Relaxed structures: SnSi13

In SnSi13, one Si atom in 26 (site 1 of 7) was replaced by B, Ga or As. All runs used one cell of 28 atoms, in which the atoms and the lattice relaxed.

B substituting for Si (site 1 of 7) in SnSi13 (Imm2), 1 in 26, relaxed in r2SCAN:
28
Lattice="3.8308 -0.0017 5.4725 3.8375 0.0016 -5.4772 -1.9155 13.5743 -2.7404" pbc="T T T"
Si 1.92 7.734 -5.474
Si 1.919 11.532 -5.491
Si 3.84 11.416 -4.152
Si 3.861 4.019 -4.138
Si 3.858 7.62 -4.131
Si 0.001 11.447 -4.145
Si 3.843 0.026 -3.849
Si 3.835 2.1 -2.762
Si 3.837 9.537 -2.768
Si -0.001 9.554 -2.769
Si 0.196 5.819 -2.597
Si 3.638 5.82 -2.598
Si 5.755 2.161 -1.413
Si 1.917 2.254 -1.401
B 1.919 5.859 -1.382
Si 5.753 5.866 -1.43
Si 1.918 9.528 -1.393
Si 5.753 9.628 -1.408
Si 1.916 13.56 -1.116
Sn 1.915 0.062 -0.057
Si 1.915 4.235 -0.108
Si 1.916 7.498 -0.122
Sn 5.752 0.003 -0.046
Si 5.751 4.014 0.009
Si 1.916 11.472 -0.028
Si 3.811 4.006 1.336
Si 3.813 7.627 1.344
Si 3.83 2.075 2.708

B substituting for Si (site 1 of 7) in SnSi13 (Imm2), 1 in 26, relaxed in PBEsol:
28
Lattice="3.8179 -0.0018 5.4572 3.8259 0.0018 -5.4629 -1.909 13.542 -2.733" pbc="T T T"
Si 1.914 7.716 -5.458
Si 1.914 11.504 -5.479
Si 3.854 4.017 -4.128
Si 3.851 7.59 -4.122
Si 0.002 11.417 -4.132
Si 3.828 11.383 -4.139
Si 3.832 0.029 -3.834
Si 3.823 2.102 -2.756
Si -0.001 9.522 -2.763
Si 3.824 9.503 -2.762
Si 0.205 5.801 -2.583
Si 3.617 5.803 -2.583
Si 5.737 2.164 -1.408
Si 1.911 2.262 -1.395
B 1.913 5.847 -1.383
Si 5.735 5.857 -1.437
Si 1.912 9.496 -1.386
Si 5.735 9.604 -1.405
Si 1.91 13.525 -1.108
Sn 5.733 0.003 -0.051
Sn 1.909 0.067 -0.062
Si 1.909 4.242 -0.109
Si 1.91 7.469 -0.126
Si 5.732 4.015 0.011
Si 1.909 11.437 -0.031
Si 3.794 4.001 1.332
Si 3.797 7.597 1.338
Si 3.818 2.073 2.697

Ga substituting for Si (site 1 of 7) in SnSi13 (Imm2), 1 in 26, relaxed in r2SCAN:
28
Lattice="3.885 0.0008 5.5475 3.889 -0.0017 -5.5505 -1.944 13.7107 -2.7707" pbc="T T T"
Si 1.946 13.705 -6.679
Si 1.944 7.824 -5.56
Si 1.943 11.64 -5.541
Si 3.904 3.949 -4.202
Si 3.903 7.796 -4.19
Si 0 11.542 -4.195
Si 3.888 11.56 -4.195
Si 3.879 2.057 -2.767
Si 3.904 5.871 -2.821
Si 0.007 9.68 -2.768
Si 3.878 9.69 -2.771
Sn 0.001 13.688 -2.784
Si 1.946 2.126 -1.413
Si 5.83 2.159 -1.431
Ga 1.945 5.929 -1.411
Si 5.831 5.919 -1.436
Si 5.83 9.74 -1.42
Si 1.943 9.779 -1.405
Sn 5.828 0.006 -0.016
Si 1.943 3.985 -0.009
Si 5.829 4.027 -0.005
Si 1.941 7.878 -0.013
Si 1.942 11.671 0.009
Si 3.872 3.957 1.348
Si 3.871 7.793 1.358
Si 3.887 0.018 1.644
Si 3.868 5.874 2.73
Si 3.893 2.073 2.786

Ga substituting for Si (site 1 of 7) in SnSi13 (Imm2), 1 in 26, relaxed in PBEsol:
28
Lattice="3.8715 0.0009 5.5358 3.8766 -0.0017 -5.5395 -1.9371 13.6843 -2.7648" pbc="T T T"
Si 1.941 13.678 -6.659
Si 1.938 7.809 -5.547
Si 1.937 11.614 -5.532
Si 3.892 3.94 -4.194
Si 3.891 7.776 -4.183
Si 0.001 11.511 -4.185
Si 3.876 11.532 -4.185
Si 3.866 2.055 -2.763
Si 3.889 5.856 -2.815
Si 0.008 9.652 -2.761
Si 3.865 9.663 -2.765
Sn 0.002 13.658 -2.784
Si 1.94 2.124 -1.407
Si 5.811 2.162 -1.427
Ga 1.939 5.925 -1.41
Si 5.811 5.912 -1.436
Si 5.811 9.72 -1.417
Si 1.937 9.765 -1.402
Sn 5.808 0.007 -0.023
Si 1.936 3.986 -0.012
Si 5.81 4.028 -0.004
Si 1.935 7.868 -0.015
Si 1.936 11.65 0.009
Si 3.858 3.95 1.344
Si 3.858 7.773 1.354
Si 3.874 0.022 1.648
Si 3.856 5.859 2.725
Si 3.881 2.075 2.78

As substituting for Si (site 1 of 7) in SnSi13 (Imm2), 1 in 26, relaxed in r2SCAN:
28
Lattice="3.9155 0.0004 5.517 3.9153 -0.0018 -5.5169 -1.9602 13.6437 -2.7558" pbc="T T T"
Si 1.956 13.64 -6.669
Si 1.956 7.805 -5.515
Si 1.957 11.597 -5.506
Si 3.91 3.925 -4.171
Si 3.907 7.759 -4.161
Si -0.003 11.512 -4.193
Si 3.914 11.506 -4.19
Si 3.923 2.037 -2.751
Si 3.996 5.841 -2.8
Si -0.008 9.656 -2.761
Si 3.919 9.652 -2.759
Sn 3.914 13.64 -2.752
Si 1.957 2.135 -1.45
Si 5.873 2.133 -1.427
As 1.956 5.895 -1.412
Si 5.872 5.891 -1.374
Si 1.955 9.711 -1.428
Si 5.871 9.708 -1.411
Si 1.955 13.637 -1.154
Sn 1.957 0.004 0.002
Si 1.958 3.947 0.033
Si 5.873 3.988 0.007
Si 1.955 7.852 0.039
Si 1.954 11.593 0.011
Si 3.92 3.926 1.346
Si 3.92 7.762 1.355
Si 3.832 5.844 2.716
Si 3.908 2.036 2.765

As substituting for Si (site 1 of 7) in SnSi13 (Imm2), 1 in 26, relaxed in PBEsol:
28
Lattice="3.9081 -0.0001 5.502 3.9079 -0.0021 -5.5018 -1.9579 13.6101 -2.7484" pbc="T T T"
Si 1.951 13.605 -6.649
Si 1.951 7.792 -5.499
Si 1.952 11.566 -5.491
Si 3.9 3.913 -4.161
Si 3.896 7.736 -4.151
Si -0.004 11.481 -4.183
Si 3.905 11.473 -4.18
Si 3.985 5.823 -2.791
Si -0.01 9.628 -2.752
Si 3.917 2.032 -2.744
Si 3.911 9.623 -2.75
Sn 3.905 13.605 -2.748
Si 1.954 2.135 -1.448
Si 5.862 2.131 -1.424
As 1.952 5.885 -1.409
Si 5.86 5.88 -1.368
Si 1.95 9.687 -1.427
Si 5.859 9.685 -1.409
Si 1.95 13.601 -1.149
Sn 1.953 0.005 -0.001
Si 1.954 3.943 0.036
Si 5.862 3.981 0.008
Si 1.95 7.836 0.041
Si 1.949 11.561 0.011
Si 3.915 3.913 1.342
Si 3.914 7.739 1.35
Si 3.827 5.826 2.71
Si 3.899 2.03 2.757
